Relaxed structures: BaLaAu2Zn2

In BaLaAu2Zn2, every Au atom was replaced by Cu, Ag or Cd. Each began in the structure of BaLaAu2Zn2, and the atoms and the lattice relaxed within its symmetry.

BaLaAu2Zn2 (P-3m1), relaxed in optB88-vdW (VASP):
{"group": "P-3m1", "cell": {"a": 4.675, "c": 8.168}, "sites": [["Au", "2d", "1/3", "2/3", 0.283], ["Ba", "1a", 0, 0, 0], ["La", "1b", 0, 0, 0.5], ["Zn", "2d", "1/3", "2/3", 0.7224]]}

BaLaAu2Zn2 (P-3m1), relaxed in mBEEF (VASP):
{"group": "P-3m1", "cell": {"a": 4.615, "c": 8.295}, "sites": [["Au", "2d", "1/3", "2/3", 0.2856], ["Ba", "1a", 0, 0, 0], ["La", "1b", 0, 0, 0.5], ["Zn", "2d", "1/3", "2/3", 0.7261]]}

BaLaAu2Zn2 (P-3m1), relaxed in HSE06 (our DFT code):
{"group": "P-3m1", "cell": {"a": 4.67, "c": 8.339}, "sites": [["Au", "2d", "1/3", "2/3", 0.2857], ["Ba", "1a", 0, 0, 0], ["La", "1b", 0, 0, 0.5], ["Zn", "2d", "1/3", "2/3", 0.7186]]}

BaLaAu2Zn2 (P-3m1), relaxed in BLYP (SIESTA):
{"group": "P-3m1", "cell": {"a": 4.73, "c": 8.476}, "sites": [["Au", "2d", "1/3", "2/3", 0.2797], ["Ba", "1a", 0, 0, 0], ["La", "1b", 0, 0, 0.5], ["Zn", "2d", "1/3", "2/3", 0.7234]]}

BaLaCu2Zn2 (P-3m1), relaxed in PBEsol (our DFT code):
{"group": "P-3m1", "cell": {"a": 4.443, "c": 8.023}, "sites": [["Ba", "1a", 0, 0, 0], ["Cu", "2d", "1/3", "2/3", 0.2877], ["La", "1b", 0, 0, 0.5], ["Zn", "2d", "1/3", "2/3", 0.7184]]}

BaLaCu2Zn2 (P-3m1), relaxed in r2SCAN+SOC (our DFT code):
{"group": "P-3m1", "cell": {"a": 4.48, "c": 8.255}, "sites": [["Ba", "1a", 0, 0, 0], ["Cu", "2d", "1/3", "2/3", 0.2871], ["La", "1b", 0, 0, 0.5], ["Zn", "2d", "1/3", "2/3", 0.7185]]}

BaLaCu2Zn2 (P-3m1), relaxed in HSE06 (our DFT code):
{"group": "P-3m1", "cell": {"a": 4.549, "c": 8.356}, "sites": [["Ba", "1a", 0, 0, 0], ["Cu", "2d", "1/3", "2/3", 0.287], ["La", "1b", 0, 0, 0.5], ["Zn", "2d", "1/3", "2/3", 0.717]]}

BaLaCu2Zn2 (P-3m1), relaxed in BLYP (SIESTA):
{"group": "P-3m1", "cell": {"a": 4.539, "c": 8.531}, "sites": [["Ba", "1a", 0, 0, 0], ["Cu", "2d", "1/3", "2/3", 0.2807], ["La", "1b", 0, 0, 0.5], ["Zn", "2d", "1/3", "2/3", 0.7233]]}

BaLaAg2Zn2 (P-3m1), relaxed in PBEsol (our DFT code):
{"group": "P-3m1", "cell": {"a": 4.675, "c": 7.965}, "sites": [["Ag", "2d", "1/3", "2/3", 0.2855], ["Ba", "1a", 0, 0, 0], ["La", "1b", 0, 0, 0.5], ["Zn", "2d", "1/3", "2/3", 0.7119]]}

BaLaAg2Zn2 (P-3m1), relaxed in r2SCAN+SOC (our DFT code):
{"group": "P-3m1", "cell": {"a": 4.71, "c": 8.228}, "sites": [["Ag", "2d", "1/3", "2/3", 0.2841], ["Ba", "1a", 0, 0, 0], ["La", "1b", 0, 0, 0.5], ["Zn", "2d", "1/3", "2/3", 0.7133]]}

BaLaAg2Zn2 (P-3m1), relaxed in HSE06 (our DFT code):
{"group": "P-3m1", "cell": {"a": 4.825, "c": 8.044}, "sites": [["Ag", "2d", "1/3", "2/3", 0.2919], ["Ba", "1a", 0, 0, 0], ["La", "1b", 0, 0, 0.5], ["Zn", "2d", "1/3", "2/3", 0.704]]}

BaLaAg2Zn2 (P-3m1), relaxed in BLYP (SIESTA):
{"group": "P-3m1", "cell": {"a": 4.801, "c": 8.441}, "sites": [["Ag", "2d", "1/3", "2/3", 0.277], ["Ba", "1a", 0, 0, 0], ["La", "1b", 0, 0, 0.5], ["Zn", "2d", "1/3", "2/3", 0.7164]]}

BaLaCd2Zn2 (P-3m1), relaxed in PBEsol (our DFT code):
{"group": "P-3m1", "cell": {"a": 4.858, "c": 7.837}, "sites": [["Ba", "1a", 0, 0, 0], ["Cd", "2d", "1/3", "2/3", 0.295], ["La", "1b", 0, 0, 0.5], ["Zn", "2d", "1/3", "2/3", 0.6948]]}

BaLaCd2Zn2 (P-3m1), relaxed in optB88-vdW (VASP):
{"group": "P-3m1", "cell": {"a": 4.929, "c": 7.941}, "sites": [["Ba", "1a", 0, 0, 0], ["Cd", "2d", "1/3", "2/3", 0.2894], ["La", "1b", 0, 0, 0.5], ["Zn", "2d", "1/3", "2/3", 0.7007]]}

BaLaCd2Zn2 (P-3m1), relaxed in r2SCAN+SOC (our DFT code):
{"group": "P-3m1", "cell": {"a": 4.909, "c": 8.069}, "sites": [["Ba", "1a", 0, 0, 0], ["Cd", "2d", "1/3", "2/3", 0.2974], ["La", "1b", 0, 0, 0.5], ["Zn", "2d", "1/3", "2/3", 0.6927]]}

BaLaCd2Zn2 (P-3m1), relaxed in mBEEF (VASP):
{"group": "P-3m1", "cell": {"a": 4.93, "c": 8.084}, "sites": [["Ba", "1a", 0, 0, 0], ["Cd", "2d", "1/3", "2/3", 0.2989], ["La", "1b", 0, 0, 0.5], ["Zn", "2d", "1/3", "2/3", 0.6951]]}

BaLaCd2Zn2 (P-3m1), relaxed in HSE06 (our DFT code):
{"group": "P-3m1", "cell": {"a": 4.959, "c": 8.125}, "sites": [["Ba", "1a", 0, 0, 0], ["Cd", "2d", "1/3", "2/3", 0.2978], ["La", "1b", 0, 0, 0.5], ["Zn", "2d", "1/3", "2/3", 0.6937]]}

BaLaCd2Zn2 (P-3m1), relaxed in BLYP (SIESTA):
{"group": "P-3m1", "cell": {"a": 4.979, "c": 8.224}, "sites": [["Ba", "1a", 0, 0, 0], ["Cd", "2d", "1/3", "2/3", 0.2884], ["La", "1b", 0, 0, 0.5], ["Zn", "2d", "1/3", "2/3", 0.7001]]}

BaLaCd2Zn2 (P-3m1), held on the lattice of BaLaAu2Zn2, relaxed in r2SCAN (our DFT code):
{"group": "P-3m1", "cell": {"a": 4.633, "c": 8.288}, "sites": [["Ba", "1a", 0, 0, 0], ["Cd", "2d", "1/3", "2/3", 0.2826], ["La", "1b", 0, 0, 0.5], ["Zn", "2d", "1/3", "2/3", 0.7071]]}

BaLaCd2Zn2 (P-3m1), held on the lattice of BaLaAu2Zn2, relaxed in PBEsol (our DFT code):
{"group": "P-3m1", "cell": {"a": 4.601, "c": 8.058}, "sites": [["Ba", "1a", 0, 0, 0], ["Cd", "2d", "1/3", "2/3", 0.2832], ["La", "1b", 0, 0, 0.5], ["Zn", "2d", "1/3", "2/3", 0.7053]]}

BaLaCd2Zn2 (P-3m1), held on the lattice of BaLaAu2Zn2, relaxed in r2SCAN+SOC (our DFT code):
{"group": "P-3m1", "cell": {"a": 4.616, "c": 8.289}, "sites": [["Ba", "1a", 0, 0, 0], ["Cd", "2d", "1/3", "2/3", 0.2818], ["La", "1b", 0, 0, 0.5], ["Zn", "2d", "1/3", "2/3", 0.7079]]}

BaLaCd2Zn2 (P-3m1), held on the lattice of BaLaAu2Zn2, relaxed in HSE06 (our DFT code):
{"group": "P-3m1", "cell": {"a": 4.671, "c": 8.335}, "sites": [["Ba", "1a", 0, 0, 0], ["Cd", "2d", "1/3", "2/3", 0.2853], ["La", "1b", 0, 0, 0.5], ["Zn", "2d", "1/3", "2/3", 0.7049]]}

BaLaCd2Zn2 (P-3m1), held on the lattice of BaLaAu2Zn2, relaxed in BLYP (SIESTA):
{"group": "P-3m1", "cell": {"a": 4.729, "c": 8.477}, "sites": [["Ba", "1a", 0, 0, 0], ["Cd", "2d", "1/3", "2/3", 0.2781], ["La", "1b", 0, 0, 0.5], ["Zn", "2d", "1/3", "2/3", 0.7099]]}
